Relaxed structures: MoPt

The outermost plane of Pt on both faces of a (001) film of MoPt was replaced by Ge, Ag or Ir. The film has 8 atoms in its cell. They relaxed, at the in-plane lattice that an earlier step gave it.

A (001) film of MoPt, about 10 Å thick ({10-10} on the underlying hexagonal axes), relaxed in LDA (GPAW):
8
Lattice="4.437 0 0 0 2.7077 0 0 0 21.1831" pbc="T T F"
Pt 1.109 1.354 6.68
Mo 3.328 0 7.317
Mo 1.109 0 8.956
Pt 3.328 1.354 9.784
Pt 1.109 1.354 11.399
Mo 3.328 0 12.227
Mo 1.109 0 13.866
Pt 3.328 1.354 14.503

A (001) film of MoPt, about 10 Å thick ({10-10} on the underlying hexagonal axes), with Ge for the outermost Pt, relaxed in LDA (GPAW):
8
Lattice="4.437 0 0 0 2.7077 0 0 0 20.8724" pbc="T T F"
Ge 1.109 1.354 6.47
Mo 3.328 0 7.215
Mo 1.109 0 8.816
Pt 3.328 1.354 9.636
Pt 1.109 1.354 11.236
Mo 3.328 0 12.056
Mo 1.109 0 13.657
Ge 3.328 1.354 14.403

A (001) film of MoPt, about 10 Å thick ({10-10} on the underlying hexagonal axes), with Ag for the outermost Pt, relaxed in LDA (GPAW) (doubtful):
8
Lattice="4.437 0 0 0 2.7077 0 0 0 20.8724" pbc="T T F"
Ag 1.109 1.354 6.257
Mo 3.328 0 7.278
Mo 1.109 0 8.763
Pt 3.328 1.354 9.668
Pt 1.109 1.354 11.205
Mo 3.328 0 12.109
Mo 1.109 0 13.594
Ag 3.328 1.354 14.615

A (001) film of MoPt, about 10 Å thick ({10-10} on the underlying hexagonal axes), with Ir for the outermost Pt, relaxed in LDA (GPAW) (doubtful):
8
Lattice="4.437 0 0 0 2.7077 0 0 0 20.8724" pbc="T T F"
Ir 1.109 1.354 6.569
Mo 3.328 0 7.166
Mo 1.109 0 8.783
Pt 3.328 1.354 9.61
Pt 1.109 1.354 11.262
Mo 3.328 0 12.09
Mo 1.109 0 13.706
Ir 3.328 1.354 14.304
